Relaxed structures: Ga4P3Sb

In Ga4P3Sb, a fraction x of the P atoms was replaced by As. Every composition used one cell of 8 atoms with 3 of these sites, and the atoms and the lattice relaxed.

Ga4P3Sb (I-42m), relaxed in HSE06 (our DFT code):
{"group": "I-42m", "cell": {"a": 5.633, "c": 11.232}, "sites": [["Ga", "8i", 0.2326, 0.2326, 0.1313], ["P", "2a", 0, 0, 0], ["P", "4d", 0, 0.5, 0.25], ["Sb", "2b", 0, 0, 0.5]]}

Ga4P3Sb (I-42m), relaxed in PBEsol+D3(BJ) (GPAW):
{"group": "I-42m", "cell": {"a": 5.591, "c": 11.148}, "sites": [["Ga", "8i", 0.2332, 0.2332, 0.1312], ["P", "2a", 0, 0, 0], ["P", "4d", 0, 0.5, 0.25], ["Sb", "2b", 0, 0, 0.5]]}

Ga4P3Sb (I-42m), relaxed in BEEF-vdW (VASP):
{"group": "I-42m", "cell": {"a": 5.701, "c": 11.369}, "sites": [["Ga", "8i", 0.2323, 0.2323, 0.1313], ["P", "2a", 0, 0, 0], ["P", "4d", 0, 0.5, 0.25], ["Sb", "2b", 0, 0, 0.5]]}

Ga4P3Sb (I-42m), relaxed in AM05 (SIESTA):
{"group": "I-42m", "cell": {"a": 5.648, "c": 11.27}, "sites": [["Ga", "8i", 0.2323, 0.2323, 0.1314], ["P", "2a", 0, 0, 0], ["P", "4d", 0, 0.5, 0.25], ["Sb", "2b", 0, 0, 0.5]]}

Ga4AsP2Sb (I-4), relaxed in HSE06 (our DFT code):
{"group": "I-4", "cell": {"a": 5.69, "c": 11.33}, "sites": [["As", "2c", 0, 0.5, 0.25], ["Ga", "8g", 0.2259, 0.7612, 0.8709], ["P", "2a", 0, 0, 0], ["P", "2d", 0, 0.5, 0.75], ["Sb", "2b", 0, 0, 0.5]]}

Ga4AsP2Sb (I-4), relaxed in PBEsol+D3(BJ) (GPAW):
{"group": "I-4", "cell": {"a": 5.643, "c": 11.236}, "sites": [["As", "2c", 0, 0.5, 0.25], ["Ga", "8g", 0.2268, 0.7609, 0.8709], ["P", "2a", 0, 0, 0], ["P", "2d", 0, 0.5, 0.75], ["Sb", "2b", 0, 0, 0.5]]}

Ga4AsP2Sb (I-4), relaxed in BEEF-vdW (VASP):
{"group": "I-4", "cell": {"a": 5.771, "c": 11.477}, "sites": [["As", "2c", 0, 0.5, 0.25], ["Ga", "8g", 0.2246, 0.761, 0.871], ["P", "2a", 0, 0, 0], ["P", "2d", 0, 0.5, 0.75], ["Sb", "2b", 0, 0, 0.5]]}

Ga4AsP2Sb (I-4), relaxed in AM05 (SIESTA):
{"group": "I-4", "cell": {"a": 5.708, "c": 11.382}, "sites": [["As", "2c", 0, 0.5, 0.25], ["Ga", "8g", 0.2254, 0.761, 0.871], ["P", "2a", 0, 0, 0], ["P", "2d", 0, 0.5, 0.75], ["Sb", "2b", 0, 0, 0.5]]}

Ga4As2PSb (I-4), relaxed in BEEF-vdW (VASP):
{"group": "I-4", "cell": {"a": 5.832, "c": 11.654}, "sites": [["As", "2a", 0, 0, 0], ["As", "2d", 0, 0.5, 0.75], ["Ga", "8g", 0.2312, 0.2462, 0.1315], ["P", "2c", 0, 0.5, 0.25], ["Sb", "2b", 0, 0, 0.5]]}

Ga4As2PSb (I-4), relaxed in AM05 (SIESTA):
{"group": "I-4", "cell": {"a": 5.766, "c": 11.536}, "sites": [["As", "2a", 0, 0, 0], ["As", "2d", 0, 0.5, 0.75], ["Ga", "8g", 0.2318, 0.2456, 0.1314], ["P", "2c", 0, 0.5, 0.25], ["Sb", "2b", 0, 0, 0.5]]}

Ga4As3Sb (I-42m), relaxed in HSE06 (our DFT code):
{"group": "I-42m", "cell": {"a": 5.8, "c": 11.581}, "sites": [["As", "2a", 0, 0, 0], ["As", "4d", 0, 0.5, 0.25], ["Ga", "8i", 0.2383, 0.2383, 0.1291], ["Sb", "2b", 0, 0, 0.5]]}

Ga4As3Sb (I-42m), relaxed in PBEsol+D3(BJ) (GPAW):
{"group": "I-42m", "cell": {"a": 5.743, "c": 11.465}, "sites": [["As", "2a", 0, 0, 0], ["As", "4d", 0, 0.5, 0.25], ["Ga", "8i", 0.2387, 0.2387, 0.1291], ["Sb", "2b", 0, 0, 0.5]]}

Ga4As3Sb (I-42m), relaxed in BEEF-vdW (VASP):
{"group": "I-42m", "cell": {"a": 5.902, "c": 11.79}, "sites": [["As", "2a", 0, 0, 0], ["As", "4d", 0, 0.5, 0.25], ["Ga", "8i", 0.2384, 0.2384, 0.1291], ["Sb", "2b", 0, 0, 0.5]]}

Ga4As3Sb (I-42m), relaxed in AM05 (SIESTA):
{"group": "I-42m", "cell": {"a": 5.828, "c": 11.655}, "sites": [["As", "2a", 0, 0, 0], ["As", "4d", 0, 0.5, 0.25], ["Ga", "8i", 0.2387, 0.2387, 0.129], ["Sb", "2b", 0, 0, 0.5]]}
